Relaxed structures: Ba2TiSe4

One point defect at a time was put into Ba2TiSe4: Se vacancy (site 2 of 3); Ba vacancy (11-fold site); O interstitial. The perfect cell has 28 atoms. Its lattice was held, and the atoms relaxed.

Ba2TiSe4 (P21/m), relaxed in r2SCAN:
{"group": "P2_1/m", "cell": {"a": 7.187, "b": 7.103, "c": 9.255, "beta": 108.92}, "sites": [["Ba", "2e", 0.2114, 0.75, 0.0432], ["Ba", "2e", 0.2871, 0.75, 0.5756], ["Se", "2e", 0.3786, 0.25, 0.0613], ["Se", "2e", 0.4207, 0.25, 0.6364], ["Se", "4f", 0.0074, 0.0065, 0.2714], ["Ti", "2e", 0.2139, 0.25, 0.7928]]}

Ba2TiSe4 (P21/m), relaxed in PBEsol:
{"group": "P2_1/m", "cell": {"a": 6.977, "b": 6.917, "c": 9.215, "beta": 109.29}, "sites": [["Ba", "2e", 0.2088, 0.75, 0.0403], ["Ba", "2e", 0.2924, 0.75, 0.5793], ["Se", "2e", 0.3727, 0.25, 0.0608], ["Se", "2e", 0.4213, 0.25, 0.6362], ["Se", "4f", 0.0195, 0.0115, 0.2765], ["Ti", "2e", 0.208, 0.25, 0.7904]]}

A neutral Se vacancy (site 2 of 3) in Ba2TiSe4 (P21/m), 28-atom cell, spin-polarized, relaxed in r2SCAN:
27
Lattice="4.2037 0 8.7464 -7.1866 7.1035 0.0147 -7.1866 -7.1035 0.0147" pbc="T T T"
Ba -5.803 -1.776 0.424
Se -4.52 2.027 0.539
Ba -5.757 5.328 0.535
Se -11.706 1.524 0.554
Ti -9.481 -1.776 1.816
Ti -2.172 -1.776 1.886
Se -7.989 -3.64 2.14
Se -7.989 0.089 2.14
Se -0.771 0.032 2.448
Se -7.958 3.519 2.462
Se -4.132 -1.776 3.242
Se -4.208 5.328 3.354
Ba -10.492 1.71 3.745
Ba -3.306 1.841 3.73
Ba -7.029 -1.776 4.745
Ba 0.302 -1.776 5.083
Se -6.052 -5.261 5.572
Se -6.052 1.709 5.572
Se -9.367 -0.109 6.393
Se -2.181 3.661 6.379
Se -2.228 -3.563 6.491
Se -2.228 0.012 6.491
Ti -7.977 1.706 6.97
Ti -0.791 1.846 6.956
Se 1.66 -1.776 8.258
Ba -4.331 -5.575 8.351
Ba -4.331 2.024 8.351

A neutral Se vacancy (site 2 of 3) in Ba2TiSe4 (P21/m), 28-atom cell, spin-polarized, relaxed in PBEsol:
27
Lattice="4.0173 0 8.6597 -6.9771 6.9169 0.067 -6.9771 -6.9169 0.067" pbc="T T T"
Ba -5.612 -1.729 0.453
Ba -5.624 5.188 0.525
Se -11.395 1.479 0.642
Se -4.418 1.98 0.575
Ti -9.179 -1.729 1.93
Ti -2.089 -1.729 1.889
Se -7.713 -3.564 2.232
Se -7.713 0.105 2.232
Se -0.686 0.065 2.456
Se -7.663 3.393 2.523
Se -4.022 -1.729 3.27
Se -4.082 5.188 3.35
Ba -3.251 1.753 3.714
Ba -10.228 1.705 3.781
Ba -6.822 -1.729 4.833
Ba 0.258 -1.729 5.071
Se -5.922 -5.133 5.562
Se -5.922 1.675 5.562
Se -2.236 3.591 6.314
Se -2.29 -3.425 6.442
Se -9.213 -0.132 6.381
Se -2.29 -0.033 6.442
Ti -0.853 1.789 6.903
Ti -7.83 1.67 6.97
Se 1.59 -1.729 8.173
Ba -4.265 -5.423 8.334
Ba -4.265 1.965 8.334

A neutral Ba vacancy (11-fold site) in Ba2TiSe4 (P21/m), 28-atom cell, spin-polarized, relaxed in r2SCAN:
27
Lattice="4.2037 0 8.7464 -7.1866 7.1035 0.0147 -7.1866 -7.1035 0.0147" pbc="T T T"
Ba -5.772 5.328 0.395
Se -11.795 1.626 0.543
Se -4.609 1.925 0.529
Ti -2.177 -1.776 1.727
Ti -9.308 -1.776 1.895
Se -0.79 0.046 2.329
Se -7.977 3.506 2.343
Se -8 -3.611 2.549
Se -8 0.059 2.549
Se -4.153 -1.776 3.056
Se -4.135 5.328 3.202
Ba -10.57 1.766 3.693
Ba -3.383 1.786 3.678
Ba 0.339 -1.776 5.009
Ba -6.839 -1.776 5.054
Se -6.034 -5.313 5.631
Se -6.034 1.761 5.631
Se -2.212 -3.451 6.344
Se -2.212 -0.1 6.344
Se -9.446 0.018 6.405
Se -2.26 3.534 6.39
Ti -0.81 1.737 6.957
Ti -7.997 1.815 6.972
Se 1.725 -1.776 8.129
Se -5.535 -1.776 8.278
Ba -4.292 -5.087 8.432
Ba -4.292 1.536 8.432

A neutral Ba vacancy (11-fold site) in Ba2TiSe4 (P21/m), 28-atom cell, spin-polarized, relaxed in PBEsol (doubtful):
27
Lattice="4.0173 0 8.6597 -6.9771 6.9169 0.067 -6.9771 -6.9169 0.067" pbc="T T T"
Ba -5.705 5.188 0.391
Se -4.494 1.919 0.544
Se -11.471 1.54 0.611
Ti -2.153 -1.729 1.756
Ti -9.061 -1.729 1.937
Se -0.73 0.064 2.434
Se -7.707 3.395 2.501
Se -7.7 -3.539 2.592
Se -7.7 0.08 2.592
Se -4.118 -1.729 3.053
Se -4.072 5.188 3.179
Ba -3.356 1.685 3.656
Ba -10.333 1.774 3.723
Ba -6.602 -1.729 5.109
Ba 0.335 -1.729 5.081
Se -5.873 -5.224 5.655
Se -5.873 1.766 5.655
Se -2.294 -3.324 6.308
Se -2.294 -0.135 6.308
Se -9.255 -0.008 6.328
Se -2.277 3.466 6.261
Ti -0.864 1.677 6.897
Ti -7.841 1.782 6.964
Se 1.821 -1.729 8.062
Se -5.455 -1.729 8.256
Ba -4.203 -5.033 8.427
Ba -4.203 1.574 8.427

A neutral O interstitial in Ba2TiSe4 (P21/m), 28-atom cell, relaxed in r2SCAN:
29
Lattice="4.2037 0 8.7464 -7.1866 7.1035 0.0147 -7.1866 -7.1035 0.0147" pbc="T T T"
Ba -5.825 -1.799 0.435
Ba -5.703 5.198 0.47
Se -11.821 1.531 0.578
Se -4.606 1.542 0.571
Ti -9.419 -1.956 1.844
Ti -2.137 -1.866 1.827
O -3.96 4.52 2.334
Se -7.899 -3.698 2.375
Se -8.002 -0.055 2.392
Se -0.75 -0.038 2.398
Se -7.884 3.434 2.401
Se -4.085 -1.902 3.213
Ba -10.469 1.815 3.75
Ba -3.328 1.814 3.715
Se -3.708 5.484 3.977
Ba -6.887 -1.871 5.027
Ba 0.279 -1.846 5.089
Se -6.047 -5.432 5.595
Se -6.07 1.671 5.602
Se -9.466 -0.166 6.398
Se -2.247 -0.136 6.368
Se -2.198 -3.612 6.465
Se -2.176 3.484 6.522
Ti -8.014 1.632 6.976
Ti -0.796 1.634 6.976
Se -5.438 -1.896 8.208
Se 1.653 -1.914 8.233
Ba -4.361 -5.449 8.398
Ba -4.364 1.652 8.412

A neutral O interstitial in Ba2TiSe4 (P21/m), 28-atom cell, relaxed in PBEsol:
29
Lattice="4.0173 0 8.6597 -6.9771 6.9169 0.067 -6.9771 -6.9169 0.067" pbc="T T T"
Ba -5.683 -1.77 0.444
Ba -5.53 5.008 0.511
Se -11.557 1.491 0.608
Se -4.502 1.482 0.603
Ti -2.062 -1.797 1.838
Ti -9.143 -1.9 1.958
Se -0.658 -0.002 2.42
O -3.859 4.382 2.41
Se -7.611 -3.63 2.464
Se -7.718 -0.008 2.481
Se -7.634 3.31 2.469
Se -4.002 -1.804 3.215
Ba -10.244 1.807 3.74
Ba -3.273 1.786 3.677
Se -10.456 -1.496 4.164
Ba -6.719 -1.841 5.069
Ba 0.294 -1.801 5.059
Se -5.899 -5.28 5.602
Se -5.935 1.633 5.591
Se -2.286 -0.185 6.294
Se -2.25 -3.484 6.36
Se -9.357 -0.219 6.36
Se -2.233 3.395 6.495
Ti -7.886 1.575 6.918
Ti -0.848 1.565 6.923
Se 1.569 -1.859 8.161
Se -5.312 -1.84 8.223
Ba -4.281 -5.292 8.405
Ba -4.305 1.585 8.408
